Relaxed structures: Ge

In pure Ge, one Ge atom in 24 (site 1 of 2) was replaced by B or In. All runs used one cell of 24 atoms, in which the atoms and the lattice relaxed.

B substituting for Ge (site 1 of 2) in Ge (P43212), 1 in 24, relaxed in PBE (GPAW):
{"group": "C2", "cell": {"a": 16.288, "b": 8.379, "c": 8.417, "beta": 120.18}, "sites": [["B", "2a", 0, 0.9162, 0], ["Ge", "2b", 0, 0.4055, 0.5], ["Ge", "4c", 0.0047, 0.076, 0.2066], ["Ge", "4c", 0.0063, 0.5992, 0.7359], ["Ge", "4c", 0.1112, 0.7587, 0.029], ["Ge", "4c", 0.1189, 0.7698, 0.5233], ["Ge", "4c", 0.1213, 0.2704, 0.0235], ["Ge", "4c", 0.1231, 0.0019, 0.7173], ["Ge", "4c", 0.1236, 0.2191, 0.5088], ["Ge", "4c", 0.1265, 0.5086, 0.2133], ["Ge", "4c", 0.2474, 0.9005, 0.4793], ["Ge", "4c", 0.2479, 0.5893, 0.7491], ["Ge", "4c", 0.2499, 0.8955, 0.0229]]}

In substituting for Ge (site 1 of 2) in Ge (P43212), 1 in 24, relaxed in PBE (GPAW):
{"group": "C2", "cell": {"a": 16.258, "b": 8.654, "c": 8.638, "beta": 121.17}, "sites": [["Ge", "2b", 0, 0.5863, 0.5], ["Ge", "4c", 0.0042, 0.404, 0.2752], ["Ge", "4c", 0.0051, 0.8951, 0.7658], ["Ge", "4c", 0.1188, 0.7258, 0.2201], ["Ge", "4c", 0.121, 0.2271, 0.7204], ["Ge", "4c", 0.1253, 0.9982, 0.5377], ["Ge", "4c", 0.1256, 0.5036, 0.0341], ["Ge", "4c", 0.1308, 0.7665, 0.7212], ["Ge", "4c", 0.1373, 0.2857, 0.2422], ["Ge", "4c", 0.2435, 0.5953, 0.515], ["Ge", "4c", 0.2438, 0.0996, 0.0202], ["Ge", "4c", 0.2479, 0.91, 0.2487], ["In", "2a", 0, 0.0921, 0]]}
